Ti2PdPt (Pmm2)

Ti2PdPt was modelled from Ti2PdAu (Pmm2; itself made from TiAu by substitution) by replacing Au by Pt.

PBEsol: plane-wave DFT (VASP), gave the structure
MACE-MPA-0: machine-learned potential, relaxed for itself
rSCAN: meta-GGA DFT (Quantum ESPRESSO), at the PBEsol geometry

Computing times, on virtual CPUs of a shared server
Method | k-points | One run
PBEsol (VASP) | 12×8×7 | not given
rSCAN (Quantum ESPRESSO) | 12×8×7 | 2.9 min on 8 CPUs
MACE-MPA-0 | n/a | under 1 s on 1 CPU
One run is the wall time to compute the 4-atom cell from scratch, at fixed geometry with those k-points, plus any analysis of its bands, orbitals and charges, which differs between methods.

The density of states is a broadened average over interpolated bands, and can be 20% or more from the value at the Fermi level itself. The Fermi velocity is from interpolated bands, which at times puts it 10 to 20% too low.

The crystal is orthorhombic (Pmm2). Its primitive cell in POSCAR format:
Ti2PdPt
1.0
0 0 -2.7416
0 4.5672 0
4.8166 0 0
Ti Pd Pt
2 1 1
Direct
0 0 0.1974
0 0.5 0.8
0.5 0.5 0.3145
0.5 0 0.6881

Property | PBEsol | MACE-MPA-0 | rSCAN
Formation energy (eV/atom) | −0.766 | −0.752 | n/a
Volume per atom (Å³) | 15.08 | 15.59 | n/a
Bulk modulus (GPa) | n/a | 168 | n/a
Density of states at E_F (states/eV per atom) | 1.09 | n/a | 0.92
Mean Fermi velocity (10⁵ m/s) | 3.2 | n/a | 3.5

It has no band gap in PBEsol, and the states at the Fermi level are mainly Ti d.

At 0 K, MACE-MPA-0 finds no imaginary vibration in a supercell of 64 atoms.